Relaxed structures: MnCo7

One point defect at a time was put into MnCo7: Co vacancy (next to 10 Co and 2 Mn); C interstitial. The perfect cell has 32 atoms. Its lattice was held, and the atoms relaxed.

MnCo7 (Fm-3m), spin-polarized, relaxed in r2SCAN+rVV10:
{"group": "Fm-3m", "cell": {"a": 7.071}, "sites": [["Co", "4b", 0, 0, 0.5], ["Co", "24d", 0, 0.25, 0.25], ["Mn", "4a", 0, 0, 0]]}

A neutral Co vacancy (next to 10 Co and 2 Mn) in MnCo7 (Fm-3m), 32-atom cell, spin-polarized, relaxed in r2SCAN:
{"group": "Cmmm", "cell": {"a": 10.038, "b": 10.038, "c": 7.098}, "sites": [["Co", "2a", 0, 0, 0], ["Co", "2c", 0, 0.5, 0.5], ["Co", "2d", 0, 0, 0.5], ["Co", "4e", 0.25, 0.25, 0], ["Co", "4f", 0.25, 0.25, 0.5], ["Co", "4g", 0.2484, 0.5, 0], ["Co", "4j", 0, 0.251, 0.5], ["Co", "16r", 0.1242, 0.1267, 0.2471], ["Co", "16r", 0.1254, 0.3778, 0.2506], ["Mn", "4h", 0.2478, 0, 0.5], ["Mn", "4i", 0, 0.2605, 0]]}

A neutral Co vacancy (next to 10 Co and 2 Mn) in MnCo7 (Fm-3m), 32-atom cell, spin-polarized, relaxed in PBEsol:
{"group": "Cmmm", "cell": {"a": 9.81, "b": 9.81, "c": 6.937}, "sites": [["Co", "2a", 0, 0, 0], ["Co", "2c", 0, 0.5, 0.5], ["Co", "2d", 0, 0, 0.5], ["Co", "4e", 0.25, 0.25, 0], ["Co", "4f", 0.25, 0.25, 0.5], ["Co", "4g", 0.2475, 0.5, 0], ["Co", "4j", 0, 0.2503, 0.5], ["Co", "16r", 0.1238, 0.3775, 0.2473], ["Co", "16r", 0.1245, 0.1258, 0.2495], ["Mn", "4h", 0.2496, 0, 0.5], ["Mn", "4i", 0, 0.254, 0]]}

A neutral Co vacancy (next to 10 Co and 2 Mn) in MnCo7 (Fm-3m), 32-atom cell, spin-polarized, relaxed in r2SCAN+rVV10:
{"group": "Cmmm", "cell": {"a": 10.0, "b": 10.0, "c": 7.071}, "sites": [["Co", "2a", 0, 0, 0], ["Co", "2c", 0, 0.5, 0.5], ["Co", "2d", 0, 0, 0.5], ["Co", "4e", 0.25, 0.25, 0], ["Co", "4f", 0.25, 0.25, 0.5], ["Co", "4g", 0.2479, 0.5, 0], ["Co", "4j", 0, 0.2507, 0.5], ["Co", "16r", 0.1242, 0.1266, 0.247], ["Co", "16r", 0.1253, 0.3779, 0.2505], ["Mn", "4h", 0.2476, 0, 0.5], ["Mn", "4i", 0, 0.2609, 0]]}

A neutral C interstitial in MnCo7 (Fm-3m), 32-atom cell, spin-polarized, relaxed in r2SCAN:
{"group": "P4mm", "cell": {"a": 7.098, "c": 7.098}, "sites": [["C", "1b", 0.5, 0.5, 0.7373], ["Co", "1a", 0, 0, 0.5], ["Co", "1b", 0.5, 0.5, 0.4789], ["Co", "2c", 0, 0.5, 0.0023], ["Co", "4d", 0.2476, 0.2476, 0.0021], ["Co", "4d", 0.2494, 0.2494, 0.4988], ["Co", "4e", 0, 0.2481, 0.7501], ["Co", "4e", 0, 0.2491, 0.2512], ["Co", "4f", 0.238, 0.5, 0.753], ["Co", "4f", 0.2464, 0.5, 0.2494], ["Mn", "1a", 0, 0, 0.0022], ["Mn", "1b", 0.5, 0.5, 0.0112], ["Mn", "2c", 0, 0.5, 0.4987]]}

A neutral C interstitial in MnCo7 (Fm-3m), 32-atom cell, spin-polarized, relaxed in PBEsol:
{"group": "P4mm", "cell": {"a": 6.937, "c": 6.937}, "sites": [["C", "1b", 0.5, 0.5, 0.7464], ["Co", "1a", 0, 0, 0.4997], ["Co", "1b", 0.5, 0.5, 0.4812], ["Co", "2c", 0, 0.5, 0.002], ["Co", "4d", 0.2466, 0.2466, 0.0024], ["Co", "4d", 0.2473, 0.2473, 0.4973], ["Co", "4e", 0, 0.248, 0.7508], ["Co", "4e", 0, 0.2485, 0.2497], ["Co", "4f", 0.2362, 0.5, 0.75], ["Co", "4f", 0.2463, 0.5, 0.2505], ["Mn", "1a", 0, 0, 0.0004], ["Mn", "1b", 0.5, 0.5, 0.02], ["Mn", "2c", 0, 0.5, 0.4978]]}

A neutral C interstitial in MnCo7 (Fm-3m), 32-atom cell, spin-polarized, relaxed in r2SCAN+rVV10:
{"group": "P4mm", "cell": {"a": 7.071, "c": 7.071}, "sites": [["C", "1b", 0.5, 0.5, 0.7378], ["Co", "1a", 0, 0, 0.4999], ["Co", "1b", 0.5, 0.5, 0.4788], ["Co", "2c", 0, 0.5, 0.0022], ["Co", "4d", 0.2477, 0.2477, 0.0021], ["Co", "4d", 0.2494, 0.2494, 0.4988], ["Co", "4e", 0, 0.248, 0.75], ["Co", "4e", 0, 0.2491, 0.2512], ["Co", "4f", 0.2377, 0.5, 0.7528], ["Co", "4f", 0.2463, 0.5, 0.2495], ["Mn", "1a", 0, 0, 0.0023], ["Mn", "1b", 0.5, 0.5, 0.0118], ["Mn", "2c", 0, 0.5, 0.4988]]}
